Computed properties of Sr5CaSn2O2 (I4/mmm)

This crystal was modelled from Ca3SnO (Pm-3m) by replacing 83.3% of the Ca by Sr in an ordered pattern.

Our DFT code relaxed the cell in r2SCAN, with our DFT code's soft PAW datasets, plane waves to 500 eV, Gaussian smearing of 0.02 eV. A copy was also relaxed with PBEsol (VASP) and the machine-learned potential MACE-MPA-0.

Computing times, on virtual CPUs of a shared AMD EPYC server
Method | k-points | One run
r2SCAN (our DFT code) | 6×6×6 | 54 s on 1 CPU
r2SCAN (VASP) | 6×6×6 | not given
PBEsol (VASP) | 6×6×6 | not given
HSE06 (our DFT code) | 3×3×3 | 48 s on 1 CPU
MACE-MPA-0 | n/a | under 1 s on 1 CPU
One run is the wall time to compute the 10-atom cell from scratch, at fixed geometry with those k-points, plus any analysis of its bands, orbitals and charges, which differs between methods. Semilocal runs correct the energies, forces and stresses of HSE06 (our DFT code) for a coarse k-mesh, and a single run's time leaves them out.

The crystal is tetragonal (I4/mmm). Its primitive cell in JSON:
{"lattice_angstrom": [[5.1279, 0.0, 5.0269], [0.0, 5.1279, 5.0269], [0.0, -5.1279, 5.0269]], "species": ["O", "O", "Sr", "Sr", "Sr", "Sr", "Sr", "Ca", "Sn", "Sn"], "fractional": [[0.5, 0.2582, 0.7582], [0.5, 0.7418, 0.2418], [0.0, 0.5, 0.0], [0.0, 0.0, 0.5], [0.5, 0.0, 0.0], [0.5, 0.5, 0.5], [0.5, 0.0, 0.5], [0.5, 0.5, 0.0], [0.0, 0.0, 0.0], [0.0, 0.5, 0.5]]}

Formation energy (eV/atom): r2SCAN gives −1.709, PBEsol gives −1.600, MACE-MPA-0 gives −1.575
Volume per atom (Å³): r2SCAN gives 26.44, PBEsol gives 25.74, MACE-MPA-0 gives 26.70
Bulk modulus (GPa): PBEsol gives 50, MACE-MPA-0 gives 47
Shear modulus (GPa): PBEsol gives 40, MACE-MPA-0 gives 37

It has no band gap in r2SCAN. It has none in HSE06 either.

At 0 K, r2SCAN finds no imaginary vibration at the zone centre, though MACE-MPA-0 finds a vibration that is very soft or unstable. Its r2SCAN energy of mixing from Ca3SnO and Sr3SnO in the Pm-3m structure is +12 meV/atom.